Relaxed structures: Cd2AsI

In Cd2AsI, every Cd atom was replaced by Mg or Ni. Each began in the structure of Cd2AsI, and the atoms and the lattice relaxed within its symmetry.

Cd2AsI (R3m), relaxed in PBE (CP2K):
{"group": "R3m", "cell": {"a": 4.584, "c": 24.039}, "sites": [["As", "3a", 0, 0, 0.6187], ["Cd", "3a", 0, 0, 0.2807], ["Cd", "3a", 0, 0, 0.7261], ["I", "3a", 0, 0, 0.1246]]}

Mg2AsI (R3m), relaxed in PBEsol (VASP):
{"group": "R3m", "cell": {"a": 4.42, "c": 22.147}, "sites": [["As", "3a", 0, 0, 0.6168], ["I", "3a", 0, 0, 0.1278], ["Mg", "3a", 0, 0, 0.277], ["Mg", "3a", 0, 0, 0.7284]]}

Ni2AsI (R3m), unstable to distortion according to a learned potential, relaxed in PBE (CP2K):
{"group": "R3m", "cell": {"a": 3.938, "c": 19.799}, "sites": [["As", "3a", 0, 0, 0.6238], ["I", "3a", 0, 0, 0.1282], ["Ni", "3a", 0, 0, 0.2601], ["Ni", "3a", 0, 0, 0.7379]]}
